KCoSe2 (R3m)

KCoSe2 was derived from KRhSe2 (R3m) by replacing Rh by Co.

Structure relaxed by r2SCAN in our DFT code. Relaxed separately: the hybrid HSE06 (our DFT code), PBEsol (our DFT code) and the hybrid HISS+SOC (our DFT code).

Computing times, on virtual CPUs of a shared AMD EPYC server
Method | k-points | One run
r2SCAN (our DFT code) | 12×12×12 | 2 min on 1 CPU
PBEsol (our DFT code) | 12×12×12 | 68 s on 1 CPU
SCAN (VASP) | 12×12×12 | not given
mBEEF (VASP) | 12×12×12 | not given
HSE06 (our DFT code) | 11×11×11 | 52 s on 12 CPUs
HISS+SOC (our DFT code) | 4×4×4 | 2.6 min on 2 CPUs
RPA@r2SCAN (VASP) | n/a | not given
One run is the wall time to compute the 4-atom cell from scratch, at fixed geometry with those k-points, plus any analysis of its bands, orbitals and charges, which differs between methods. Semilocal runs correct the energies, forces and stresses of HISS+SOC (our DFT code) for a coarse k-mesh, and a single run's time leaves them out. The RPA's time for a cell covers about twenty starts of its program, on the primitive cell and several k-meshes, which count as one run.

The properties listed below are for a state with no moment on Co. HISS is a doubly range-separated hybrid on PBE, with exact exchange only at middle range.

The crystal is trigonal (R3m). Its primitive cell in JSON:
{"lattice_angstrom": [[1.8347, -3.1778, 0.0], [3.6694, 0.0, 0.0], [0.0, 2.1185, 7.2923]], "species": ["K", "Se", "Se", "Co"], "fractional": [[0.0017, 0.9992, 0.0025], [0.1134, 0.4433, 0.6702], [0.5604, 0.2198, 0.3405], [0.3373, 0.8313, 0.506]]}

Property | Method and value
Band gap (eV) | r2SCAN gives 0.98, HSE06 gives 1.48, PBEsol gives 0.49, HISS+SOC gives 1.59
Formation energy (eV/atom) | r2SCAN gives −0.696, HSE06 gives −0.707, PBEsol gives −0.603
Volume per atom (Å³) | r2SCAN gives 21.26, HSE06 gives 21.23, PBEsol gives 20.58, HISS+SOC gives 21.05
Bulk modulus (GPa) | PBEsol gives 60
Harmonic-mean electron mass (m_e) | r2SCAN gives 0.448, HSE06 gives 0.421, PBEsol gives 0.361, HISS+SOC gives 0.436
Harmonic-mean hole mass (m_e) | PBEsol gives 2.24
Shear modulus (GPa) | PBEsol gives 34

In r2SCAN the gap is indirect; the valence edge is mainly Se p; the conduction edge is mainly Co d. mBEEF in the program VASP disagrees on the harmonic-mean hole mass, giving 1.04 m_e. BLYP in the program VASP disagrees on the volume per atom, giving 23.14 Å³.

At 0 K, r2SCAN finds no imaginary vibration at the zone centre. The RPA's numerical error is about 5 meV per atom in a crystal with a clear gap and 15 in one without, or at times three times that, so it doesn't resolve smaller differences. Its formation energies count from magnetic elements whose own energies can be 0.1 to 0.2 eV per atom off. In RPA@r2SCAN (VASP), at the r2SCAN geometry, this crystal's formation energy from the elements is −0.691 eV/atom.